Computed properties of Sc2InHf2N5 (R-3m)

The starting structure is that of HfN (Fm-3m), with 2/5 of the Hf replaced by Sc and 1/5 of the Hf replaced by In in one ordered arrangement.

Method
Structure relaxed by PBE in the program VASP. Relaxed separately: the machine-learned potential MACE-MPA-0.

Computing times, on virtual CPUs of a shared server
Method | k-points | One run
PBE (VASP) | 10×10×10 | 4.5 min on 2 CPUs
LAK (VASP) | 10×10×10 | 3.8 min on 16 CPUs
MACE-MPA-0 | n/a | under 1 s on 1 CPU
One run is the wall time to compute the 10-atom cell from scratch, at fixed geometry with those k-points, plus any analysis of its bands, orbitals and charges, which differs between methods.

A machine-learned potential finds that this structure, once disturbed, distorts and gains at least 13 meV per atom.

Structure
The crystal is trigonal (R-3m). Its primitive cell in POSCAR format:
Sc2InHf2N5
1.0
-1.6181 -2.8027 0
-1.6181 2.8027 0
1.6181 0.9342 -14.4717
N Sc In Hf
5 2 1 2
Direct
0.5625 0.2813 0.8438
0.7858 0.8929 0.6787
0 0.5 0.5
0.2142 0.1071 0.3213
0.4375 0.7187 0.1562
0.3932 0.1966 0.5897
0.6068 0.8034 0.4103
0 0 0
0.1847 0.5924 0.7771
0.8153 0.4076 0.2229

Properties
Method | Band gap (eV) | Formation energy (eV/atom) | Volume per atom (Å³) | Bulk modulus (GPa)
PBE | 0.48 | −1.480 | 13.13 | n/a
MACE-MPA-0 | n/a | −1.520 | 13.52 | 141

In PBE the gap is indirect; the conduction edge is mainly Sc d and In p.

Stability
At 0 K, MACE-MPA-0 finds no imaginary vibration in a supercell of 40 atoms.